Relaxed structures: Ru2RhPt

The amount of Co in Ru2RhPt was varied, by putting it in place of one Ru atom (next to 3 Pt and 9 Ru) in cells of 32 and 8 atoms. In each cell the atoms and the lattice relaxed.

Co substituting for Ru (next to 3 Pt and 9 Ru) in Ru2RhPt (P3m1), 6.25% Co, relaxed in PBEsol (VASP):
{"group": "P3m1", "cell": {"a": 5.395, "c": 17.425}, "sites": [["Co", "1a", 0, 0, 0.1983], ["Pt", "1b", "1/3", "2/3", 0.0684], ["Pt", "1b", "1/3", "2/3", 0.8078], ["Pt", "3d", 0.3319, 0.166, 0.0697], ["Pt", "3d", 0.3329, 0.1664, 0.8077], ["Rh", "1a", 0, 0, 0.9391], ["Rh", "1b", "1/3", "2/3", 0.5585], ["Rh", "3d", 0.3333, 0.1666, 0.5591], ["Rh", "3d", 0.5007, 0.0013, 0.9382], ["Ru", "1a", 0, 0, 0.4342], ["Ru", "1a", 0, 0, 0.6798], ["Ru", "1b", "1/3", "2/3", 0.3145], ["Ru", "3d", 0.0018, 0.5009, 0.1965], ["Ru", "3d", 0.3296, 0.1648, 0.3139], ["Ru", "3d", 0.5001, 0.0003, 0.6804], ["Ru", "3d", 0.5006, 0.0012, 0.4343]]}

Co substituting for Ru (next to 3 Pt and 9 Ru) in Ru2RhPt (P3m1), 25% Co, spin-polarized, relaxed in PBEsol (VASP):
8
Lattice="2.3317 1.3462 0 -2.3317 1.3462 0 0 0 17.2289" pbc="T T T"
Pt -0.777 1.346 1.283
Co 0.777 1.346 3.366
Ru -0.777 1.346 5.356
Ru 0.777 1.346 7.429
Rh -0.777 1.346 9.6
Ru 0.777 1.346 11.718
Pt -0.777 1.346 13.944
Rh 0.777 1.346 16.22
